Tetragonal AgIn4AlTe8 from first principles

The starting structure is a calculated one, made by putting other elements into a structure from the Materials Project or the Crystallography Open Database and relaxing it with the learned potential PET-OMat.

Method
r2SCAN: meta-GGA DFT (our DFT code), gave the structure
HSE06: hybrid DFT (VASP), at the r2SCAN geometry

Computing times, on virtual CPUs of a shared AMD EPYC server
Method | k-points | One run
r2SCAN (our DFT code) | 4×4×2 | 1.8 min on 1 CPU
TPSS (VASP) | 4×4×2 | not given
mBEEF (VASP) | 4×4×2 | not given
HSE06 (VASP) | 2×2×1 | not given
HISS (our DFT code) | 2×2×1 | 80 s on 1 CPU
One run is the wall time to compute the 14-atom cell from scratch, at fixed geometry with those k-points, plus any analysis of its bands, orbitals and charges, which differs between methods.

Spin-orbit coupling is left out of the properties listed below, though the crystal holds Te. For the thermal conductivity, force constants were fitted to randomly displaced supercells, with k-meshes of their own, for the phonons' Boltzmann equation with three-phonon, four-phonon and isotope scattering. The crystal is perfect, ordered and at its 0 K volume, and conduction and scattering by electrons are left out. With r2SCAN or PBEsol, half of about 90 measured crystals came within a fifth and nine in ten within a factor of 2, not counting the softest and most anharmonic, for which no value is given. Heat that tunnels between modes is added, by Wigner's formula. A random alloy can conduct several times less than an ordered one, and tens of times less if its masses differ widely. A learned potential lacks long-range dipole forces, and is typically 10 to 25% from DFT.

Structure
The crystal is tetragonal (P-42m). Its primitive cell in extended XYZ format, in Å:
14
Lattice="6.2779 0 0 0 6.2779 0 0 0 12.5549" pbc="T T T"
Al 3.139 3.139 6.277
Ag 0 0 0
In 0 3.139 3.148
In 3.139 0 9.407
In 0 3.139 9.407
In 3.139 0 3.148
Te 1.51 1.51 4.969
Te 1.51 4.768 7.586
Te 4.768 4.768 4.969
Te 4.768 1.51 7.586
Te 1.677 1.677 11.071
Te 1.677 4.601 1.484
Te 4.601 4.601 11.071
Te 4.601 1.677 1.484

Stability
At 0 K, r2SCAN finds no imaginary vibration at the zone centre.

Properties
Method | Band gap (eV) | Formation energy (eV/atom) | Volume per atom (Å³) | Mean lattice thermal conductivity at 300 K (W/(m K))
r2SCAN | 0.76 | −0.449 | 35.34 | 1.99
HSE06 | 1.17 | n/a | n/a | n/a

In r2SCAN the valence edge is mainly Te p; the conduction edge is mainly In s and Te p. Local-orbital optB88-vdW in the program CP2K disagrees on the band gap, giving 0.25 eV. PBEsol in our DFT code disagrees on the formation energy, giving −0.272 eV/atom.